Relaxed structures: HfPtSi

In HfPtSi, one Pt atom in 8 was replaced by Al, Mn or Sn. All runs used one cell of 24 atoms, in which the atoms and the lattice relaxed.

Al substituting for Pt in HfPtSi (Pnma), 1 in 8, relaxed in r2SCAN:
24
Lattice="-6.5365 3.8976 -0.0104 6.5365 3.8976 0.0104 -0.012 -3.8976 -7.5489" pbc="T T T"
Al -2.285 0.974 -7.057
Pt 4.213 0.974 -7.04
Si -4.841 0.974 -6.614
Si 1.718 0.974 -6.636
Hf -0.186 -0.956 -6.2
Hf -0.186 2.905 -6.2
Hf -3.431 2.871 -5.119
Hf 3.106 2.975 -5.108
Si -1.509 0.974 -4.696
Si 4.972 0.974 -4.697
Pt 0.921 4.872 -4.259
Pt 1.008 0.974 -4.242
Pt -0.963 -0.971 -3.278
Pt -0.963 2.92 -3.278
Si -4.987 2.904 -2.859
Si 1.549 2.942 -2.848
Hf 3.449 0.974 -2.463
Hf -3.12 0.974 -2.442
Hf 0.194 0.974 -1.347
Hf 0.079 4.872 -1.316
Si -1.737 2.902 -0.946
Si 4.799 2.944 -0.936
Pt -4.241 2.94 -0.508
Pt 2.295 2.907 -0.498

Al substituting for Pt in HfPtSi (Pnma), 1 in 8, relaxed in PBEsol:
24
Lattice="-6.4981 3.8817 -0.0068 6.4981 3.8817 0.0068 -0.0078 -3.8817 -7.5219" pbc="T T T"
Al -2.269 0.97 -7.037
Pt 4.19 0.97 -7.025
Si -4.815 0.97 -6.583
Si 1.704 0.97 -6.607
Hf -0.185 -0.957 -6.177
Hf -0.185 2.898 -6.177
Hf -3.414 2.862 -5.098
Hf 3.084 2.961 -5.091
Si -1.502 0.97 -4.681
Si 4.939 0.97 -4.687
Pt 0.999 0.97 -4.225
Pt 0.918 4.852 -4.236
Pt -0.951 -0.97 -3.276
Pt -0.951 2.911 -3.276
Si -4.952 2.894 -2.839
Si 1.546 2.928 -2.833
Hf 3.432 0.97 -2.456
Hf -3.094 0.97 -2.431
Hf 0.198 0.97 -1.344
Hf 0.088 4.852 -1.315
Si -1.722 2.889 -0.95
Si 4.776 2.933 -0.944
Pt -4.213 2.926 -0.491
Pt 2.285 2.897 -0.485

Al substituting for Pt in HfPtSi (Pnma), 1 in 8, relaxed in HSE06:
24
Lattice="-6.5404 3.8993 -0.0118 6.5404 3.8993 0.0118 -0.0136 -3.8993 -7.5401" pbc="T T T"
Al -2.283 0.975 -7.049
Pt 4.21 0.975 -7.035
Si -4.842 0.975 -6.608
Si 1.708 0.975 -6.628
Hf -0.185 -0.963 -6.19
Hf -0.185 2.913 -6.19
Hf -3.436 2.877 -5.113
Hf 3.105 2.972 -5.101
Si -1.516 0.975 -4.691
Si 4.968 0.975 -4.69
Pt 0.995 0.975 -4.23
Pt 0.917 4.874 -4.249
Pt -0.958 -0.974 -3.282
Pt -0.958 2.924 -3.282
Si -4.985 2.906 -2.855
Si 1.556 2.943 -2.843
Hf 3.449 0.975 -2.456
Hf -3.125 0.975 -2.435
Hf 0.195 0.975 -1.35
Hf 0.077 4.874 -1.322
Si -1.735 2.903 -0.949
Si 4.806 2.946 -0.938
Pt -4.241 2.937 -0.503
Pt 2.3 2.912 -0.491

Mn substituting for Pt in HfPtSi (Pnma), 1 in 8, spin-polarized, relaxed in r2SCAN:
24
Lattice="-6.5389 3.8837 0.0005 6.5389 3.8837 -0.0005 0.0006 -3.8837 -7.5324" pbc="T T T"
Mn -2.326 0.971 -7.089
Pt 4.236 0.971 -7.029
Si -4.817 0.971 -6.594
Si 1.731 0.971 -6.613
Hf -0.178 -0.944 -6.189
Hf -0.178 2.886 -6.189
Hf -3.427 2.872 -5.102
Hf 3.111 2.954 -5.103
Si -1.549 0.971 -4.74
Si 4.985 0.971 -4.689
Pt 0.94 4.855 -4.251
Pt 0.978 0.971 -4.238
Pt -0.955 -0.963 -3.268
Pt -0.955 2.905 -3.268
Si -4.982 2.905 -2.838
Si 1.557 2.921 -2.838
Hf 3.453 0.971 -2.456
Hf -3.1 0.971 -2.433
Hf 0.183 0.971 -1.337
Hf 0.117 4.855 -1.32
Si -1.73 2.919 -0.918
Si 4.809 2.906 -0.919
Pt -4.216 2.935 -0.485
Pt 2.323 2.89 -0.485

Mn substituting for Pt in HfPtSi (Pnma), 1 in 8, spin-polarized, relaxed in PBEsol (doubtful):
24
Lattice="-6.4942 3.8648 -0.0127 6.4942 3.8648 0.0127 -0.0146 -3.8648 -7.4792" pbc="T T T"
Mn -2.314 0.966 -7.029
Pt 4.2 0.966 -6.99
Si -4.759 0.966 -6.572
Si 1.718 0.966 -6.557
Hf -0.191 -0.935 -6.151
Hf -0.191 2.867 -6.151
Hf -3.402 2.855 -5.091
Hf 3.092 2.942 -5.078
Si -1.55 0.966 -4.745
Si 4.95 0.966 -4.646
Pt 0.958 0.966 -4.205
Pt 0.938 4.831 -4.224
Pt -0.964 -0.955 -3.243
Pt -0.964 2.887 -3.243
Si -4.957 2.893 -2.833
Si 1.537 2.904 -2.821
Hf -3.072 0.966 -2.423
Hf 3.42 0.966 -2.41
Hf 0.158 0.966 -1.323
Hf 0.126 4.831 -1.306
Si -1.742 2.944 -0.875
Si 4.752 2.854 -0.863
Pt -4.206 2.919 -0.492
Pt 2.288 2.878 -0.479

Sn substituting for Pt in HfPtSi (Pnma), 1 in 8, relaxed in r2SCAN:
24
Lattice="-6.5778 3.923 -0.0407 6.5778 3.923 0.0407 -0.0473 -3.923 -7.6017" pbc="T T T"
Pt 4.207 0.981 -7.059
Sn -2.232 0.981 -7.006
Si -4.93 0.981 -6.729
Si 1.719 0.981 -6.679
Hf -0.192 -0.985 -6.247
Hf -0.192 2.946 -6.247
Hf -3.475 2.905 -5.148
Hf 3.102 2.98 -5.107
Si 4.975 0.981 -4.714
Si -1.465 0.981 -4.541
Pt 1.027 0.981 -4.289
Pt 0.924 4.904 -4.327
Pt -0.973 -1.021 -3.314
Pt -0.973 2.983 -3.314
Si -5.046 2.919 -2.915
Si 1.532 2.965 -2.874
Hf -3.199 0.981 -2.466
Hf 3.444 0.981 -2.458
Hf 0.183 0.981 -1.369
Hf 0.079 4.904 -1.343
Si -1.767 2.866 -1.014
Si 4.81 3.018 -0.973
Pt -4.352 2.929 -0.564
Pt 2.226 2.956 -0.523

Sn substituting for Pt in HfPtSi (Pnma), 1 in 8, relaxed in PBEsol:
24
Lattice="-6.5346 3.9065 -0.0321 6.5346 3.9065 0.0321 -0.0371 -3.9065 -7.5728" pbc="T T T"
Sn -2.217 0.977 -6.992
Pt 4.179 0.977 -7.045
Si -4.898 0.977 -6.687
Si 1.705 0.977 -6.648
Hf -0.187 -0.984 -6.222
Hf -0.187 2.937 -6.222
Hf -3.454 2.891 -5.127
Hf 3.081 2.969 -5.095
Si 4.943 0.977 -4.709
Si -1.459 0.977 -4.532
Pt 1.02 0.977 -4.266
Pt 0.923 4.883 -4.298
Pt -0.958 -1.019 -3.311
Pt -0.958 2.972 -3.311
Si -5.003 2.91 -2.889
Si 1.531 2.95 -2.857
Hf -3.166 0.977 -2.452
Hf 3.432 0.977 -2.457
Hf 0.19 0.977 -1.365
Hf 0.087 4.883 -1.339
Si -1.747 2.851 -1.014
Si 4.788 3.009 -0.982
Pt -4.311 2.914 -0.543
Pt 2.224 2.946 -0.511
